Computed properties of MoIrO4 (P21/c)

This crystal was modelled from WIrO4 (P21/c; itself made from IrO2 by substitution) by replacing W by Mo.

The geometry is from PBEsol (VASP, 520 eV cutoff) under symmetry constraints. Single-point runs followed with TPSS (VASP). Values from the machine-learned potential PET-OMat-S follow a separate relaxation.

Computing times, on virtual CPUs of a shared server
Method | k-points | One run
PBEsol (VASP) | 7×8×7 | 2.2 min on 12 CPUs
TPSS (VASP) | 7×8×7 | 6.6 min on 12 CPUs
PET-OMat-S | n/a | under 1 s on 1 CPU
One run is the wall time to compute the 12-atom cell from scratch, at fixed geometry with those k-points, plus any analysis of its bands, orbitals and charges, which differs between methods.

The density of states is a broadened average over interpolated bands, and can be 20% or more from the value at the Fermi level itself. PBEsol often misses the gap of magnetic compounds like this one. Bulk MoIrO4 was computed with parallel spins. At its relaxed geometry under PBEsol, one antiparallel start ends within 15 meV per magnetic atom, so the true order is left open.

Monoclinic, P21/c (No. 14), with a = 5.546 Å, b = 4.599 Å, c = 5.540 Å, β = 111.8°
O 4e (0.352, 0.196, 0.156), 4e (0.840, 0.308, 0.145)
Mo 2d (1/2, 0, 1/2)
Ir 2a (0, 0, 0)

Formation energy (eV/atom): PBEsol gives −1.413
Spin moment per atom (μB): PBEsol gives 0.16, TPSS gives 0.17
Volume per atom (Å³): PBEsol gives 10.93, PET-OMat-S gives 11.43
Bulk modulus (GPa): PET-OMat-S gives 221
Density of states within 0.4 eV of E_F (states/eV per atom): PBEsol gives 0.37, TPSS gives 0.30

It has no band gap in PBEsol, and the states at the Fermi level are mainly Mo d and O p.

At 0 K, PET-OMat-S finds no imaginary vibration in a supercell of 24 atoms.